Relaxed structures: VMoO5

In VMoO5, one Mo atom in 4 was replaced by Mg, Zr or Pt. All runs used one cell of 28 atoms, in which the atoms and the lattice relaxed.

Mg substituting for Mo in VMoO5 (P4/n), 1 in 4, spin-polarized, relaxed in PBEsol:
{"group": "I-4", "cell": {"a": 9.348, "c": 8.649}, "sites": [["Mg", "2d", 0, 0.5, 0.75], ["Mo", "2c", 0, 0.5, 0.25], ["Mo", "4e", 0, 0, 0.2506], ["O", "8g", 0.0891, 0.8754, 0.1316], ["O", "8g", 0.095, 0.8805, 0.6305], ["O", "8g", 0.0964, 0.3765, 0.3641], ["O", "8g", 0.1082, 0.3659, 0.8765], ["O", "8g", 0.2491, 0.2493, 0.1026], ["V", "8g", 0.2413, 0.2557, 0.9172]]}

Zr substituting for Mo in VMoO5 (P4/n), 1 in 4, spin-polarized, relaxed in PBEsol:
{"group": "I-42m", "cell": {"a": 9.364, "c": 8.876}, "sites": [["Mo", "2b", 0, 0, 0.5], ["Mo", "4c", 0, 0.5, 0], ["O", "8i", 0.1103, 0.1103, 0.6126], ["O", "8i", 0.1192, 0.1192, 0.1285], ["O", "8i", 0.2422, 0.2422, 0.8485], ["O", "16j", 0.1059, 0.3894, 0.6171], ["V", "8i", 0.2495, 0.2495, 0.1689], ["Zr", "2a", 0, 0, 0]]}
